Relaxed structures: CdZn3O4

In CdZn3O4, one Zn atom in 12 (site 2 of 3) was replaced by Mg, Ga or Y. All runs used one cell of 32 atoms, in which the atoms and the lattice relaxed.

Mg substituting for Zn (site 2 of 3) in CdZn3O4 (Pm), 1 in 12, relaxed in r2SCAN (VASP):
32
Lattice="-5.3347 0 -5.805 5.3847 0 -5.8517 5.3597 -6.6111 -0.0234" pbc="T T T"
Zn 0.045 0 -9.658
O 3.454 -3.297 -9.556
O 0.717 -3.305 -7.759
Zn 2.714 -3.299 -7.767
O 6.077 -3.306 -7.782
Zn -2.654 0 -7.761
O 0.744 0 -7.767
Mg 2.732 0 -7.787
O 3.415 -4.96 -6.961
O 3.405 -1.639 -6.952
Zn 5.394 -4.969 -6.87
O -1.945 -1.651 -6.938
Zn 5.385 -1.658 -6.857
Zn 0.025 -4.953 -6.834
Zn 0.034 -1.642 -6.847
O 0.472 -4.955 -4.873
Cd 2.689 -4.962 -4.917
O 5.832 -4.958 -4.904
Cd 8.049 -4.949 -4.925
O 0.472 -1.653 -4.88
Cd 2.689 -1.662 -4.901
O 5.832 -1.656 -4.897
Cd -2.67 -1.65 -4.893
Zn 5.378 -3.309 -3.851
Zn 0.018 -3.302 -3.828
Zn 0.014 0 -3.84
O 3.429 -3.314 -3.728
O -1.935 0 -3.712
O 3.431 0 -3.738
Zn 2.689 -3.313 -1.938
O 0.684 0 -1.933
O 3.38 -4.972 -1.124

Mg substituting for Zn (site 2 of 3) in CdZn3O4 (Pm), 1 in 12, relaxed in PBEsol (VASP):
32
Lattice="-5.3386 0 -5.7871 5.3851 0 -5.8304 5.3619 -6.6016 -0.0217" pbc="T T T"
Zn 0.038 0 -9.623
O 3.458 -3.293 -9.529
O 6.08 -3.303 -7.756
Mg 2.726 0 -7.755
O 0.719 -3.299 -7.734
Zn 2.714 -3.298 -7.741
Zn -2.668 0 -7.731
O 0.733 0 -7.738
O 3.413 -4.955 -6.933
O -1.948 -1.646 -6.912
O 3.409 -1.644 -6.924
Zn 5.391 -4.96 -6.845
Zn 0.024 -4.942 -6.812
Zn 5.385 -1.659 -6.834
Zn 0.029 -1.641 -6.824
O 0.476 -4.951 -4.856
Cd 2.682 -4.954 -4.896
O 5.841 -4.951 -4.886
Cd 8.047 -4.942 -4.904
O 0.479 -1.651 -4.864
Cd 2.685 -1.66 -4.882
O 5.838 -1.651 -4.877
Cd -2.68 -1.648 -4.875
Zn 0.022 -3.297 -3.821
Zn 5.384 -3.304 -3.842
Zn 0.011 0 -3.832
O 3.435 -3.309 -3.72
O -1.934 0 -3.707
O 3.428 0 -3.724
Zn 2.69 -3.304 -1.932
O 0.679 0 -1.927
O 3.386 -4.957 -1.115

Ga substituting for Zn (site 2 of 3) in CdZn3O4 (Pm), 1 in 12, relaxed in r2SCAN (VASP):
32
Lattice="-5.3403 0 -5.8286 5.3954 0 -5.88 5.3678 -6.5994 -0.0257" pbc="T T T"
Zn 0.048 0 -9.73
O 3.462 -3.27 -9.598
O -1.886 0 -9.564
O 0.719 -3.304 -7.794
Zn 2.71 -3.309 -7.821
O 6.087 -3.295 -7.82
Zn -2.65 0 -7.786
O 0.842 0 -7.811
Ga 2.738 0 -7.828
O 3.445 -4.944 -6.992
O -1.923 -1.655 -6.966
O 3.385 -1.563 -7.014
Zn 0.049 -4.952 -6.867
Zn 5.415 -4.934 -6.881
Zn 0.047 -1.666 -6.855
Zn 5.417 -1.647 -6.893
Cd 2.674 -4.949 -4.957
O 5.835 -4.962 -4.925
O 0.452 -4.942 -4.908
Cd 8.06 -4.94 -4.926
Cd -2.694 -1.65 -4.932
Cd 2.692 -1.659 -4.9
O 5.819 -1.658 -4.933
O 0.467 -1.637 -4.899
Zn 5.385 -3.308 -3.872
Zn 0.03 0 -3.851
Zn 0.017 -3.291 -3.846
O 3.435 -3.329 -3.744
O -1.965 0 -3.658
Zn 2.682 -3.29 -1.966
O 0.687 0 -1.948
O 3.357 -5.037 -1.16

Ga substituting for Zn (site 2 of 3) in CdZn3O4 (Pm), 1 in 12, relaxed in PBEsol (VASP):
32
Lattice="-5.3417 0 -5.8083 5.3921 0 -5.8554 5.3669 -6.5871 -0.0235" pbc="T T T"
Zn 0.046 0 -9.695
O 3.46 -3.265 -9.565
O -1.888 0 -9.53
O 0.717 -3.299 -7.767
Zn 2.706 -3.304 -7.787
O 6.084 -3.288 -7.79
Zn -2.659 0 -7.753
O 0.835 0 -7.78
Ga 2.732 0 -7.793
O 3.442 -4.936 -6.959
O 3.382 -1.562 -6.981
Zn 5.412 -4.924 -6.855
O -1.925 -1.651 -6.936
Zn 5.411 -1.645 -6.866
Zn 0.044 -4.943 -6.842
Zn 0.045 -1.663 -6.831
O 5.838 -4.953 -4.905
O 0.456 -4.933 -4.889
Cd 2.666 -4.939 -4.935
Cd 8.051 -4.933 -4.9
Cd 2.684 -1.654 -4.877
O 5.823 -1.654 -4.913
Cd -2.701 -1.648 -4.911
O 0.471 -1.634 -4.881
Zn 5.385 -3.303 -3.86
Zn 0.018 -3.284 -3.837
Zn 0.028 0 -3.837
O 3.435 -3.322 -3.733
O -1.966 0 -3.649
Zn 2.68 -3.283 -1.955
O 0.685 0 -1.94
O 3.357 -5.025 -1.149

Y substituting for Zn (site 2 of 3) in CdZn3O4 (Pm), 1 in 12, relaxed in r2SCAN (VASP):
32
Lattice="-5.4203 0 -5.8677 5.4384 0 -5.8846 5.4293 -6.691 -0.0085" pbc="T T T"
O 0.47 -1.675 -10.758
Zn -0.065 0 -9.776
O 3.502 -3.256 -9.599
Zn -2.774 0 -7.855
Zn 2.726 -3.391 -7.827
O 6.157 -3.369 -7.835
O 0.728 -3.322 -7.826
O 0.618 0 -7.843
Y 2.792 0 -7.816
O 3.418 -5.055 -7.047
O -2.012 -1.636 -7.039
Zn 0.084 -4.961 -6.856
Zn 5.388 -4.997 -6.903
O 3.508 -1.802 -6.905
Zn -0.041 -1.694 -6.895
Zn 5.514 -1.73 -6.864
Cd 2.682 -4.992 -5.004
O 5.911 -5.005 -4.957
Cd -2.748 -1.699 -4.996
O 0.461 -5.016 -4.882
Cd 8.132 -4.931 -4.851
O 0.482 -1.686 -4.949
Cd 2.702 -1.76 -4.842
Zn 5.446 -3.362 -3.868
Zn 0.017 -3.329 -3.86
O -1.907 0 -3.894
Zn 0.075 0 -3.945
O 3.402 0 -3.79
O 3.493 -3.435 -3.723
Zn 2.717 -3.3 -1.951
O 0.605 0 -1.955
O 3.499 -4.889 -1.029

Y substituting for Zn (site 2 of 3) in CdZn3O4 (Pm), 1 in 12, relaxed in PBEsol (VASP):
32
Lattice="-5.4232 0 -5.8435 5.4392 0 -5.8582 5.4312 -6.671 -0.0074" pbc="T T T"
O 0.476 -1.669 -10.713
Zn -0.067 0 -9.74
O 3.504 -3.251 -9.56
Zn 2.719 -3.38 -7.788
O 6.157 -3.358 -7.8
O 0.726 -3.313 -7.793
Zn -2.774 0 -7.822
O 0.611 0 -7.812
Y 2.774 0 -7.779
O 3.42 -5.038 -7.008
O -2.011 -1.633 -7.001
Zn 5.388 -4.982 -6.873
O 3.508 -1.789 -6.876
Zn -0.043 -1.689 -6.866
Zn 0.08 -4.953 -6.83
Zn 5.512 -1.718 -6.838
Cd 2.678 -4.978 -4.975
Cd -2.754 -1.693 -4.967
O 0.469 -5.002 -4.863
O 5.918 -4.991 -4.934
O 0.487 -1.68 -4.926
Cd 8.127 -4.916 -4.831
Cd 2.696 -1.755 -4.824
Zn 5.449 -3.351 -3.853
O -1.907 0 -3.87
Zn 0.074 0 -3.926
Zn 0.018 -3.32 -3.846
O 3.406 0 -3.78
O 3.496 -3.42 -3.709
Zn 2.711 -3.291 -1.938
O 0.617 0 -1.948
O 3.5 -4.882 -1.026
